Relaxed structures: Hf3Zr2N5

One point defect at a time was put into Hf3Zr2N5: N vacancy (site 2 of 3); Zr vacancy. The perfect cell has 30 atoms. Its lattice was held, and the atoms relaxed.

Hf3Zr2N5 (R-3m), relaxed in PBE:
{"group": "R-3m", "cell": {"a": 3.228, "c": 39.622}, "sites": [["Hf", "3a", 0, 0, 0], ["Hf", "6c", 0, 0, 0.2002], ["N", "3b", 0, 0, 0.5], ["N", "6c", 0, 0, 0.1014], ["N", "6c", 0, 0, 0.3011], ["Zr", "6c", 0, 0, 0.4003]]}

A neutral N vacancy (site 2 of 3) in Hf3Zr2N5 (R-3m), 30-atom cell, relaxed in PBE:
29
Lattice="4.8419 -2.7955 0.0001 4.8419 2.7955 0.0001 1.6142 0.9317 13.2072" pbc="T T T"
N 6.455 -1.862 1.276
N 8.07 0.93 1.276
Zr 4.842 -0.982 2.656
Zr 8.027 -0.907 2.656
Zr 6.5 1.889 2.657
N 3.235 0.004 4.025
N 6.451 0.002 4.027
N 4.841 2.79 4.027
Hf 1.614 0.932 5.279
Hf 4.84 0.931 5.267
Hf 8.07 0.932 5.279
N 4.842 -0.923 6.6
N 3.236 1.859 6.6
N 6.449 1.86 6.607
Hf 3.229 0.001 7.93
Hf 6.459 -0.006 7.932
Hf 9.681 0.006 7.932
N 1.615 0.926 9.198
N 4.846 0.934 9.191
N 8.065 0.935 9.198
Zr 4.841 -0.932 10.563
Zr 3.227 1.862 10.563
Zr 6.458 1.865 10.568
N 3.221 -0.004 11.92
N 6.456 0.006 11.919
N 4.847 2.793 11.918
Hf 6.456 -1.804 13.194
Hf 4.789 0.901 13.194
Hf 8.122 0.902 13.194

A neutral Zr vacancy in Hf3Zr2N5 (R-3m), 30-atom cell, relaxed in PBE:
29
Lattice="4.8419 -2.7955 0.0001 4.8419 2.7955 0.0001 1.6142 0.9317 13.2072" pbc="T T T"
Hf 6.499 -0.026 0.049
Hf 3.227 0.05 0.049
Hf 4.798 2.77 0.052
N 1.557 0.899 1.258
N 4.899 0.898 1.257
N 8.069 0.998 1.257
Zr 4.841 -0.931 2.656
Zr 6.457 1.862 2.656
N 3.229 -0.057 4.034
N 6.407 0.029 4.034
N 4.892 2.824 4.034
Hf 8.071 0.872 5.229
Hf 1.667 0.962 5.226
Hf 4.79 0.962 5.229
N 4.841 -0.931 6.582
N 3.228 1.864 6.612
N 6.456 1.863 6.582
Hf 3.227 0.009 7.927
Hf 6.464 -0.006 7.927
Hf 4.835 2.791 7.914
N 1.613 0.931 9.185
N 4.844 0.929 9.186
N 8.069 0.935 9.186
Zr 4.844 -0.942 10.558
Zr 3.234 1.867 10.571
Zr 6.449 1.87 10.558
N 4.842 2.795 11.929
N 3.228 -0.001 11.955
N 6.455 0.001 11.955
